Relaxed structures: YCu

In YCu, one Cu atom in 16 was replaced by Ga, Ag or Cd. All runs used one cell of 32 atoms, in which the atoms and the lattice relaxed.

Ga substituting for Cu in YCu (Pm-3m), 1 in 16, relaxed in PBEsol (GPAW):
{"group": "Fm-3m", "cell": {"a": 13.731}, "sites": [["Cu", "4b", 0, 0, 0.5], ["Cu", "8c", 0.25, 0.25, 0.25], ["Cu", "24d", 0, 0.25, 0.25], ["Cu", "24e", 0, 0, 0.2471], ["Ga", "4a", 0, 0, 0], ["Y", "32f", 0.1245, 0.1245, 0.3755], ["Y", "32f", 0.1267, 0.1267, 0.1267]]}

Ag substituting for Cu in YCu (Pm-3m), 1 in 16, relaxed in PBEsol (GPAW):
{"group": "Fm-3m", "cell": {"a": 13.745}, "sites": [["Ag", "4a", 0, 0, 0], ["Cu", "4b", 0, 0, 0.5], ["Cu", "8c", 0.25, 0.25, 0.25], ["Cu", "24d", 0, 0.25, 0.25], ["Cu", "24e", 0, 0, 0.2488], ["Y", "32f", 0.1244, 0.1244, 0.3756], ["Y", "32f", 0.1273, 0.1273, 0.1273]]}

Cd substituting for Cu in YCu (Pm-3m), 1 in 16, relaxed in PBEsol (GPAW):
{"group": "Fm-3m", "cell": {"a": 13.77}, "sites": [["Cd", "4a", 0, 0, 0], ["Cu", "4b", 0, 0, 0.5], ["Cu", "8c", 0.25, 0.25, 0.25], ["Cu", "24d", 0, 0.25, 0.25], ["Cu", "24e", 0, 0, 0.2459], ["Y", "32f", 0.1239, 0.1239, 0.3761], ["Y", "32f", 0.1288, 0.1288, 0.1288]]}
